Relaxed structures: NiBF5

In NiBF5, one F atom in 20 (site 1 of 3) was replaced by O, S or Cl. All runs used one cell of 28 atoms, in which the atoms and the lattice relaxed.

NiBF5 (C2/c), spin-polarized, not the ground state, relaxed in r2SCAN:
{"group": "C2/c", "cell": {"a": 7.328, "b": 7.042, "c": 7.165, "beta": 119.5}, "sites": [["B", "4e", 0, 0.3942, 0.75], ["F", "4e", 0, 0.0902, 0.25], ["F", "8f", 0.0101, 0.2802, 0.9158], ["F", "8f", 0.1773, 0.4896, 0.3317], ["Ni", "4a", 0, 0, 0]]}

NiBF5 (C2/c), spin-polarized, not the ground state, relaxed in PBEsol:
{"group": "C2/c", "cell": {"a": 7.285, "b": 7.251, "c": 7.108, "beta": 118.86}, "sites": [["B", "4e", 0, 0.3829, 0.75], ["F", "4e", 0, 0.0913, 0.25], ["F", "8f", 0.0018, 0.2725, 0.5879], ["F", "8f", 0.1771, 0.4979, 0.84], ["Ni", "4a", 0, 0, 0]]}

NiBF5 (C2/c), spin-polarized, not the ground state, relaxed in r2SCAN+rVV10:
{"group": "C2/c", "cell": {"a": 7.292, "b": 6.889, "c": 7.14, "beta": 119.6}, "sites": [["B", "4e", 0, 0.4016, 0.75], ["F", "4e", 0, 0.0929, 0.25], ["F", "8f", 0.0148, 0.2852, 0.9185], ["F", "8f", 0.1781, 0.4799, 0.3286], ["Ni", "4a", 0, 0, 0]]}

O substituting for F (site 1 of 3) in NiBF5 (C2/c), 1 in 20, spin-polarized, not the ground state, relaxed in r2SCAN:
28
Lattice="0.1862 -3.5529 6.189 0.1862 3.5529 6.189 -7.3161 0 -0.0149" pbc="T T T"
F -5.521 -0.063 1.025
F -0.823 0.604 1.504
B -4.511 0.764 1.53
F -3.485 -0.055 2.015
Ni -1.72 0.007 3.073
F -5.732 -1.551 3.605
F -2.056 1.988 3.621
F 0.052 0.069 4.116
B -6.262 -0.745 4.629
F -2.604 -0.611 4.636
F -5.26 0.069 5.156
F -6.792 -1.551 5.652
F -3.152 1.988 5.651
Ni -3.488 0.007 6.2
F -3.834 -1.979 6.679
F -0.198 1.553 6.703
F -1.723 -0.055 7.257
B -0.697 0.764 7.742
F -4.385 0.604 7.768
F -7.002 -0.063 8.232
F -4.823 -1.999 8.759
F -1.188 1.574 8.782
Ni -5.257 -0.003 9.349
F -3.408 0.062 10.283
B -2.418 -0.763 10.825
O -6.076 -0.675 10.818
F -1.428 0.062 11.368
Ni -6.895 -0.003 12.286

O substituting for F (site 1 of 3) in NiBF5 (C2/c), 1 in 20, spin-polarized, not the ground state, relaxed in PBEsol:
28
Lattice="0.225 -3.6583 6.1746 0.225 3.6583 6.1746 -7.2814 0 -0.0618" pbc="T T T"
F -5.451 0.021 0.935
F -0.798 0.603 1.49
B -4.474 0.864 1.498
F -3.469 0.028 2.025
Ni -1.69 0.011 3.053
F -5.615 -1.642 3.579
F -1.951 1.99 3.623
F 0.106 -0.007 4.062
B -6.202 -0.836 4.577
F -2.562 -0.631 4.608
F -5.23 -0.007 5.153
F -6.789 -1.642 5.575
F -3.173 1.99 5.593
Ni -3.434 0.011 6.162
F -3.703 -1.978 6.66
F -0.092 1.637 6.695
F -1.654 0.028 7.191
F -4.326 0.603 7.726
B -0.65 0.864 7.718
F -6.954 0.021 8.218
F -4.807 -2.022 8.695
F -1.196 1.68 8.73
Ni -5.187 0 9.317
F -3.291 -0.028 10.182
B -2.337 -0.867 10.782
O -5.978 -0.663 10.752
F -1.382 -0.028 11.383
Ni -6.768 0 12.186

O substituting for F (site 1 of 3) in NiBF5 (C2/c), 1 in 20, spin-polarized, not the ground state, relaxed in r2SCAN+rVV10:
28
Lattice="0.1796 -3.4741 6.1654 0.1796 3.4741 6.1654 -7.279 0 -0.0081" pbc="T T T"
F -5.517 -0.129 1.052
F -0.823 0.611 1.498
B -4.492 0.694 1.531
F -3.455 -0.123 1.992
Ni -1.715 0.006 3.062
F -5.72 -1.481 3.584
F -2.066 1.979 3.596
F 0.034 0.134 4.11
B -6.234 -0.677 4.617
F -2.595 -0.618 4.621
F -5.224 0.134 5.132
F -6.749 -1.481 5.65
F -3.124 1.979 5.646
Ni -3.475 0.006 6.18
F -3.849 -1.973 6.641
F -0.23 1.486 6.659
F -1.735 -0.123 7.25
F -4.366 0.611 7.744
B -0.698 0.694 7.711
F -6.952 -0.129 8.182
F -4.78 -1.988 8.749
F -1.161 1.501 8.767
Ni -5.238 -0.002 9.318
F -3.413 0.129 10.26
O -6.055 -0.674 10.782
B -2.415 -0.694 10.786
F -1.417 0.129 11.313
Ni -6.872 -0.002 12.246

S substituting for F (site 1 of 3) in NiBF5 (C2/c), 1 in 20, spin-polarized, not the ground state, relaxed in r2SCAN:
28
Lattice="0.0691 -3.6597 6.3003 0.0691 3.6597 6.3003 -7.4365 0 0.1226" pbc="T T T"
Ni -0.034 0.028 0.078
F -5.609 0.089 1.229
F -0.834 0.671 1.701
F -3.484 0.016 2.013
Ni -1.809 0.018 3.208
F -5.982 -1.704 3.763
F -2.041 2.038 3.855
F -0.061 -0.114 4.258
B -6.455 -0.926 4.833
F -2.737 -0.561 4.771
S -6.455 2.658 4.833
F -5.413 -0.114 5.284
F -3.433 2.038 5.688
F -6.929 -1.704 5.902
Ni -3.665 0.018 6.335
F -3.997 -2.032 6.771
F -0.627 1.74 6.929
F -1.99 0.016 7.53
F -4.64 0.671 7.841
B -4.438 -2.785 7.874
B -0.967 0.874 7.969
F -7.301 0.089 8.436
F -4.778 -1.919 8.914
F -1.407 1.628 9.071
Ni -5.44 0.028 9.464
F -3.556 0.026 10.38
B -2.668 -0.811 11.072
F -1.78 0.026 11.763

S substituting for F (site 1 of 3) in NiBF5 (C2/c), 1 in 20, spin-polarized, not the ground state, relaxed in PBEsol:
28
Lattice="0.1468 -3.757 6.3639 0.1468 3.757 6.3639 -7.3347 0 0.0311" pbc="T T T"
F -5.448 0.162 0.99
F -0.823 0.665 1.675
F -3.486 0.136 2.12
Ni -1.746 0.027 3.212
F -5.65 -1.785 3.832
F -1.869 2.004 3.922
F 0.089 -0.169 4.134
B -6.308 -0.999 4.8
F -2.64 -0.583 4.785
S -6.308 2.776 4.8
B -2.64 2.811 4.785
F -5.37 -0.169 5.435
F -3.412 2.004 5.647
F -6.965 -1.785 5.768
Ni 0.109 -3.735 6.398
Ni -3.535 0.027 6.357
F -3.702 -1.996 6.877
F -0.282 1.814 7.063
F -1.794 0.136 7.449
B -4.299 -2.774 7.89
F -4.458 0.665 7.894
B -0.835 0.983 8.043
F 0.167 0.162 8.579
F -4.852 -1.943 8.87
F -1.432 1.761 9.056
Ni -5.243 0.022 9.535
F -3.32 -0.108 10.375
F -1.667 -0.108 11.921

S substituting for F (site 1 of 3) in NiBF5 (C2/c), 1 in 20, spin-polarized, not the ground state, relaxed in r2SCAN+rVV10:
28
Lattice="0.0511 -3.5833 6.2372 0.0511 3.5833 6.2372 -7.4107 0 0.1424" pbc="T T T"
Ni -0.036 0.033 0.089
F -5.625 0.044 1.306
B -4.49 0.809 1.579
F -0.829 0.69 1.704
F -3.458 -0.063 1.967
Ni -1.814 0.012 3.184
F -6.037 -1.648 3.701
F -2.039 2.033 3.821
F -0.108 -0.073 4.275
F -2.741 -0.59 4.731
B -6.446 -0.877 4.803
S -6.446 2.601 4.803
F -5.374 -0.073 5.188
F -3.442 2.033 5.642
F -6.855 -1.648 5.904
Ni -3.667 0.012 6.279
F -4.05 -2.036 6.685
F -0.732 1.69 6.831
F -2.023 -0.063 7.496
F -4.652 0.69 7.759
B -0.991 0.809 7.884
F -7.267 0.044 8.299
F -4.698 -1.893 8.868
F -1.381 1.547 9.015
Ni -5.445 0.033 9.374
F -3.574 0.101 10.274
B -2.69 -0.737 10.968
F -1.805 0.101 11.663

Cl substituting for F (site 1 of 3) in NiBF5 (C2/c), 1 in 20, spin-polarized, not the ground state, relaxed in r2SCAN:
28
Lattice="0.0562 -3.6168 6.3295 0.0562 3.6168 6.3295 -7.4258 0 0.1376" pbc="T T T"
Ni -0.066 0.037 0.122
F -5.644 0.065 1.263
B -4.541 0.846 1.61
F -0.885 0.69 1.714
F -3.525 -0.008 2.065
Ni -1.827 0.016 3.235
F -5.974 -1.687 3.803
F -2.101 2.016 3.846
F -0.065 -0.093 4.267
F -2.743 -0.586 4.799
B -6.455 -0.905 4.868
Cl -6.455 2.645 4.868
F -5.42 -0.093 5.33
F -3.384 2.016 5.752
F -6.937 -1.687 5.932
Ni -3.658 0.016 6.363
F -4.033 -2.021 6.841
F -0.59 1.717 6.948
F -1.96 -0.008 7.532
F -4.6 0.69 7.884
B -0.944 0.846 7.987
F -7.266 0.065 8.472
F -4.839 -1.9 8.979
F -1.396 1.596 9.086
Ni -5.419 0.037 9.475
F -3.604 0.048 10.478
B -2.686 -0.79 11.128
F -1.769 0.048 11.778

Cl substituting for F (site 1 of 3) in NiBF5 (C2/c), 1 in 20, spin-polarized, not the ground state, relaxed in PBEsol:
28
Lattice="0.1181 -3.7056 6.3551 0.1181 3.7056 6.3551 -7.3503 0 0.0648" pbc="T T T"
Ni -0.065 0.03 0.097
F -5.525 0.128 1.079
F -0.869 0.704 1.69
F -3.515 0.084 2.12
Ni -1.777 0.021 3.222
F -5.723 -1.758 3.83
F -1.967 1.999 3.872
F 0.046 -0.143 4.16
B -6.343 -0.973 4.823
F -2.668 -0.602 4.791
Cl -6.343 2.722 4.823
F -5.382 -0.143 5.421
F -3.369 1.999 5.71
F -6.962 -1.758 5.817
Ni -3.558 0.021 6.359
F -3.807 -2.003 6.874
F -0.351 1.787 7.02
F -1.82 0.084 7.461
B -4.369 -2.768 7.915
F -4.466 0.704 7.892
B -0.848 0.937 8.021
F -7.161 0.128 8.567
F -4.866 -1.919 8.917
F -1.411 1.703 9.062
Ni -5.271 0.03 9.485
F -3.427 -0.056 10.438
B -2.55 -0.9 11.146
F -1.672 -0.056 11.854
